Relaxed structures: Ba2CuO3

Films of Ba2CuO3 with (001) faces were cut to different thicknesses. Each has the bulk's composition, and bare surfaces. Indices refer to the conventional cell of the ordered crystal (Immm). The in-plane lattice was held at the bulk's, and all atoms relaxed.

Ba2CuO3 (Immm), relaxed in PBE (SIESTA):
{"group": "Immm", "cell": {"a": 3.831, "b": 4.169, "c": 13.25}, "sites": [["Ba", "4j", 0, 0.5, 0.3547], ["Cu", "2d", 0, 0.5, 0], ["O", "2a", 0, 0, 0], ["O", "4j", 0, 0.5, 0.1483]]}

The (001) surface of Ba2CuO3 (Immm), 6.5 Å film, relaxed in PBEsol (Quantum ESPRESSO):
6
Lattice="4.0982 0 0 0 3.7833 0 0 0 16.8235" pbc="T T F"
Ba 2.049 0 6.509
O 0 1.892 6.516
Cu 0 1.892 8.412
O 2.049 1.892 8.412
Ba 2.049 0 10.314
O 0 1.892 10.308

The (001) surface of Ba2CuO3 (Immm), 6.5 Å film, relaxed in PBE (SIESTA):
6
Lattice="4.1685 0 0 0 3.8325 0 0 0 16.8235" pbc="T T F"
Ba 2.084 0 6.482
O 0 1.916 6.464
Cu 0 1.916 8.412
O 2.084 1.916 8.412
Ba 2.084 0 10.342
O 0 1.916 10.36

The (001) surface of Ba2CuO3 (Immm), 12.9 Å film, relaxed in PBEsol (Quantum ESPRESSO):
12
Lattice="4.0982 0 0 0 3.7833 0 0 0 23.2823" pbc="T T F"
Ba 2.049 0 6.496
O 0 1.892 6.513
Cu 0 1.892 8.402
O 2.049 1.892 8.371
Ba 2.049 0 10.285
O 0 1.892 10.319
O 2.049 0 12.963
Ba 0 1.892 12.997
O 0 0 14.911
Cu 2.049 0 14.88
O 2.049 0 16.77
Ba 0 1.892 16.786

The (001) surface of Ba2CuO3 (Immm), 12.9 Å film, relaxed in PBE (SIESTA):
12
Lattice="4.1685 0 0 0 3.8325 0 0 0 23.2823" pbc="T T F"
Ba 2.084 0 6.401
O 0 1.916 6.388
Cu 0 1.916 8.33
O 2.084 1.916 8.298
Ba 2.084 0 10.256
O 0 1.916 10.303
O 2.084 0 12.979
Ba 0 1.916 13.026
O 0 0 14.984
Cu 2.084 0 14.953
O 2.084 0 16.894
Ba 0 1.916 16.882

The (001) surface of Ba2CuO3 (Immm), 19.4 Å film, relaxed in PBEsol (Quantum ESPRESSO):
18
Lattice="4.0982 0 0 0 3.7833 0 0 0 29.741" pbc="T T F"
Ba 2.049 0 6.485
O 0 1.892 6.5
Cu 0 1.892 8.389
O 2.049 1.892 8.36
Ba 2.049 0 10.277
O 0 1.892 10.302
O 2.049 0 12.956
Ba 0 1.892 12.986
O 0 0 14.87
Cu 2.049 0 14.87
O 2.049 0 16.785
Ba 0 1.892 16.755
O 0 1.892 19.438
Ba 2.049 0 19.464
Cu 0 1.892 21.352
O 2.049 1.892 21.381
O 0 1.892 23.241
Ba 2.049 0 23.256

The (001) surface of Ba2CuO3 (Immm), 19.4 Å film, relaxed in PBE (SIESTA):
18
Lattice="4.1685 0 0 0 3.8325 0 0 0 29.741" pbc="T T F"
Ba 2.084 0 6.316
O 0 1.916 6.303
Cu 0 1.916 8.243
O 2.084 1.916 8.213
Ba 2.084 0 10.176
O 0 1.916 10.212
O 2.084 0 12.898
Ba 0 1.916 12.949
O 0 0 14.87
Cu 2.084 0 14.87
O 2.084 0 16.843
Ba 0 1.916 16.792
O 0 1.916 19.529
Ba 2.084 0 19.565
Cu 0 1.916 21.498
O 2.084 1.916 21.528
Ba 2.084 0 23.425
O 0 1.916 23.438
